Relaxed structures: Co3Ir

Biaxial strain was applied to Co3Ir in the (001) plane. Positive strain is tensile. Indices refer to the conventional cell of the ordered crystal (Pmm2). On the hexagonal axes of the simpler crystal in which Co and Ir aren't told apart, (001) is of the type {10-10}. The atoms and the rest of the lattice relaxed, so that the only stress is the imposed one.

Co3Ir (Pmm2), +1% biaxial strain in the (001) plane, spin-polarized, relaxed in PBE (VASP):
{"group": "Pmm2", "cell": {"a": 2.636, "b": 4.165, "c": 4.398}, "sites": [["Co", "1a", 0, 0, 0.1793], ["Co", "1c", 0.5, 0, 0.665], ["Co", "1d", 0.5, 0.5, 0.328], ["Ir", "1b", 0, 0.5, 0.8276]]}

Co3Ir (Pmm2), +2% biaxial strain in the (001) plane, spin-polarized, relaxed in PBE (VASP):
{"group": "Pmm2", "cell": {"a": 2.662, "b": 4.206, "c": 4.367}, "sites": [["Co", "1a", 0, 0, 0.18], ["Co", "1c", 0.5, 0, 0.6678], ["Co", "1d", 0.5, 0.5, 0.3265], ["Ir", "1b", 0, 0.5, 0.8258]]}

Co3Ir (Pmm2), +3% biaxial strain in the (001) plane, spin-polarized, relaxed in PBE (VASP):
{"group": "Pmm2", "cell": {"a": 2.688, "b": 4.247, "c": 4.338}, "sites": [["Co", "1a", 0, 0, 0.1806], ["Co", "1c", 0.5, 0, 0.6702], ["Co", "1d", 0.5, 0.5, 0.325], ["Ir", "1b", 0, 0.5, 0.8242]]}

Co3Ir (Pmm2), +3% biaxial strain in the (001) plane, other dimensions held, spin-polarized, relaxed in PBE (VASP):
{"group": "Pmm2", "cell": {"a": 2.688, "b": 4.247, "c": 4.431}, "sites": [["Co", "1a", 0, 0, 0.1789], ["Co", "1c", 0.5, 0, 0.6676], ["Co", "1d", 0.5, 0.5, 0.3272], ["Ir", "1b", 0, 0.5, 0.8264]]}
